Crystal record: In2Ga3AlAs3P3 (Cm)

This crystal was derived from In2Ga3AlP6 (Cm; itself made from InP by substitution) by replacing 50% of the P by As in an ordered pattern.

PBEsol: plane-wave DFT (VASP), gave the structure
HSE06: hybrid DFT (VASP), at the PBEsol geometry
MACE-MPA-0: machine-learned potential, relaxed for itself

Computing times, on virtual CPUs of a shared server
Method | k-points | One run
PBEsol (VASP) | 7×7×3 | 3.3 min on 4 CPUs
rSCAN (VASP) | 7×7×3 | 5.7 min on 6 CPUs
HSE06 (VASP) | 4×4×2 | 12 min on 16 CPUs
MACE-MPA-0 | n/a | under 1 s on 1 CPU
One run is the wall time to compute the 12-atom cell from scratch, at fixed geometry with those k-points, plus any analysis of its bands, orbitals and charges, which differs between methods.

The formation energy's elemental references include orthorhombic P.

Monoclinic, Cm (No. 8), with a = 14.980 Å, b = 4.002 Å, c = 9.583 Å, β = 105.9°
Al 2a (0.7152, 0, 0.948)
As 2a (0.8359, 0, 0.818), 2a (0.5238, 0, 0.158), 2a (0.9027, 0, 0.451)
P 2a (0.2276, 0, 0.089), 2a (0.1808, 0, 0.484), 2a (0.5780, 0, 0.753)
Ga 2a (0.1184, 0, 0.229), 2a (0.7700, 0, 0.557), 2a (0.0627, 0, 0.610)
In 2a (0.3858, 0, 0.275), 2a (0.4491, 0, 0.878)

Property | Method and value
Band gap (eV) | PBEsol gives 0.69, HSE06 gives 1.60
Formation energy (eV/atom) | PBEsol gives −0.303, MACE-MPA-0 gives −0.348
Volume per atom (Å³) | PBEsol gives 23.02, MACE-MPA-0 gives 24.04
Bulk modulus (GPa) | MACE-MPA-0 gives 69
Harmonic-mean electron mass (m_e) | PBEsol gives 0.069
Harmonic-mean hole mass (m_e) | PBEsol gives 0.16

In PBEsol the gap is direct; the valence edge is mainly As p and P p.

At 0 K, MACE-MPA-0 finds no imaginary vibration in a supercell of 24 atoms. Its PBEsol energy of mixing from In2Ga3AlP6 and In2Ga3AlAs6 in the Cm structure is +5 meV/atom.